Ca2ScO3Cl (P4/nmm)

This crystal was built from Sr2ScO3Cl (P4/nmm) by replacing Sr by Ca.

Method
Our DFT code relaxed the cell in r2SCAN, with our DFT code's soft PAW datasets, plane waves to 500 eV, Gaussian smearing of 0.02 eV. That geometry also served for the hybrid HSE06 (our DFT code). A copy was also relaxed with PBEsol (our DFT code).

Computing times, on virtual CPUs of a shared Intel Xeon server
Method | k-points | One run
r2SCAN (our DFT code) | 7×7×2 | 90 s on 1 CPU
PBEsol (our DFT code) | 7×7×2 | 50 s on 1 CPU
r2SCAN+D3(BJ)-ATM (our DFT code) | 7×7×2 | 40 s on 1 CPU
LMBJ (VASP) | 7×7×2 | not given
M06 (VASP) | 4×4×1 | not given
HSE06 (our DFT code) | 4×4×1 | 1.7 min on 1 CPU
HSE06+BSE (VASP) | 6×6×2 | not given
One run is the wall time to compute the 14-atom cell from scratch, at fixed geometry with those k-points, plus any analysis of its bands, orbitals and charges, which differs between methods. The time of a method with +BSE in its name includes its semilocal bands and screening, but not the run whose gap it borrows.

A machine-learned potential finds that this structure, once disturbed, distorts and gains at least 9 meV per atom.

Structure
{"space_group": "P4/nmm (No. 129, origin choice 1)", "abc_angstrom": [3.998, 3.998, 13.45], "angles": [90, 90, 90], "sites": [["O", "2c", 0, 0.5, 0.0681], ["O", "4f", 0, 0, 0.2392], ["Cl", "2c", 0, 0.5, 0.4268], ["Sc", "2c", 0, 0.5, 0.2147], ["Ca", "2c", 0.5, 0, 0.0937], ["Ca", "2c", 0.5, 0, 0.3442]]}

Sc has 1 Cl at 2.85 and 5 O at 1.97 to 2.03 Å.

Properties
Property | r2SCAN | HSE06 | PBEsol
Band gap (eV) | 4.49 | 5.36 | 3.83
Formation energy (eV/atom) | −3.277 | n/a | −3.068
Volume per atom (Å³) | 15.36 | n/a | 15.05
Harmonic-mean electron mass (m_e) | 0.611 | n/a | 0.577
Harmonic-mean hole mass (m_e) | 1.57 | n/a | 1.56
Long-wavelength refractive index | 1.91 | n/a | 2.00

In r2SCAN the gap is indirect; the valence edge is mainly O p. LMBJ in the program VASP disagrees on the harmonic-mean electron mass, giving 0.985 m_e. Excitons were added by the Bethe-Salpeter equation (HSE06+BSE, in VASP), on PBEsol bands moved rigidly to the gap of HSE06. The equation's k-mesh and limited bands can put its refractive index 5% off, or 10% near the absorption edge. HSE06's gap is often 1 to 3 eV too narrow in a wide-gap crystal, and about 1 eV in a thin film, which puts the excitons too low by as much, and an index up to 15% too high. In HSE06+BSE, the mean refractive index at 589 nm is 2.03.

Stability
At 0 K, r2SCAN finds it unstable, with imaginary vibration at the zone centre (down to 114i cm⁻¹).